Relaxed structures: Ti6CuTe2

Films of Ti6CuTe2 with (10-10) faces were cut to different thicknesses. Each has the bulk's composition, and bare surfaces. Indices refer to the conventional cell of the ordered crystal (P-62m). The in-plane lattice was held at the bulk's, and all atoms relaxed.

The (10-10) surface of Ti6CuTe2 (P-62m), 6.1 Å film, relaxed in r2SCAN:
9
Lattice="7.1078 0 0 0 3.6229 0 0 0 17.8727" pbc="T T F"
Te 7.055 1.811 6.735
Ti 2.077 0 6.957
Ti 4.406 1.811 7.494
Cu 3.719 0 8.936
Ti 6.478 0 8.936
Ti 1.82 1.811 8.936
Ti 4.406 1.811 10.379
Ti 2.077 0 10.916
Te 7.055 1.811 11.138

The (10-10) surface of Ti6CuTe2 (P-62m), 6.1 Å film, relaxed in PBEsol:
9
Lattice="7.0617 0 0 0 3.5693 0 0 0 17.8727" pbc="T T F"
Te 7.012 1.785 6.761
Ti 2.078 0 6.955
Ti 4.38 1.785 7.489
Cu 3.68 0 8.936
Ti 6.425 0 8.936
Ti 1.795 1.785 8.936
Ti 4.38 1.785 10.384
Ti 2.078 0 10.917
Te 7.012 1.785 11.111

The (10-10) surface of Ti6CuTe2 (P-62m), 12.2 Å film, relaxed in r2SCAN:
18
Lattice="7.1078 0 0 0 3.6229 0 0 0 23.9888" pbc="T T F"
Te 7.016 1.811 6.734
Ti 2.064 0 6.838
Ti 4.318 1.811 7.452
Cu 3.636 0 8.933
Ti 6.446 0 8.922
Ti 1.848 1.811 8.894
Ti 4.438 1.811 10.373
Te 0.034 1.811 10.983
Ti 2.183 0 11.356
Ti 5.737 0 12.633
Te 3.588 1.811 13.005
Ti 0.884 1.811 13.616
Cu 0.082 0 15.056
Ti 2.892 0 15.067
Ti 5.402 1.811 15.095
Ti 0.764 1.811 16.537
Ti 5.618 0 17.15
Te 3.462 1.811 17.255

The (10-10) surface of Ti6CuTe2 (P-62m), 12.2 Å film, relaxed in PBEsol:
18
Lattice="7.0617 0 0 0 3.5693 0 0 0 23.9888" pbc="T T F"
Te 6.979 1.785 6.777
Ti 2.073 0 6.855
Ti 4.299 1.785 7.467
Ti 6.388 0 8.944
Ti 1.822 1.785 8.901
Cu 3.603 0 8.96
Ti 4.413 1.785 10.397
Te 0.033 1.785 10.985
Ti 2.168 0 11.365
Ti 5.699 0 12.623
Te 3.564 1.785 13.003
Ti 0.882 1.785 13.592
Cu 0.072 0 15.029
Ti 2.857 0 15.045
Ti 5.353 1.785 15.087
Ti 0.768 1.785 16.522
Ti 5.604 0 17.134
Te 3.448 1.785 17.212

The (10-10) surface of Ti6CuTe2 (P-62m), 18.3 Å film, relaxed in r2SCAN:
27
Lattice="7.1078 0 0 0 3.6229 0 0 0 30.105" pbc="T T F"
Te 6.998 1.811 6.71
Ti 2.046 0 6.818
Ti 4.301 1.811 7.431
Cu 3.619 0 8.913
Ti 6.431 0 8.898
Ti 1.833 1.811 8.874
Ti 4.424 1.811 10.351
Te 0.024 1.811 10.96
Ti 2.171 0 11.341
Ti 5.722 0 12.604
Te 3.581 1.811 12.996
Ti 0.872 1.811 13.597
Cu 0.033 0 15.052
Ti 2.869 0 15.052
Ti 5.456 1.811 15.052
Ti 0.872 1.811 16.508
Te 3.581 1.811 17.109
Ti 5.722 0 17.501
Ti 2.171 0 18.764
Te 0.024 1.811 19.145
Ti 4.424 1.811 19.754
Cu 3.619 0 21.192
Ti 6.431 0 21.207
Ti 1.833 1.811 21.231
Ti 4.301 1.811 22.674
Ti 2.046 0 23.287
Te 6.998 1.811 23.395

The (10-10) surface of Ti6CuTe2 (P-62m), 18.3 Å film, relaxed in PBEsol:
27
Lattice="7.0617 0 0 0 3.5693 0 0 0 30.105" pbc="T T F"
Te 6.964 1.785 6.774
Ti 2.057 0 6.856
Ti 4.285 1.785 7.466
Ti 6.372 0 8.94
Ti 1.808 1.785 8.901
Cu 3.588 0 8.96
Ti 4.399 1.785 10.392
Te 0.022 1.785 10.982
Ti 2.156 0 11.368
Ti 5.683 0 12.622
Te 3.556 1.785 13.009
Ti 0.869 1.785 13.594
Cu 0.031 0 15.052
Ti 2.848 0 15.052
Ti 5.406 1.785 15.052
Ti 0.869 1.785 16.511
Te 3.556 1.785 17.096
Ti 5.683 0 17.483
Ti 2.156 0 18.737
Te 0.022 1.785 19.123
Ti 4.399 1.785 19.712
Cu 3.588 0 21.145
Ti 6.372 0 21.165
Ti 1.808 1.785 21.204
Ti 4.285 1.785 22.639
Ti 2.057 0 23.249
Te 6.964 1.785 23.331
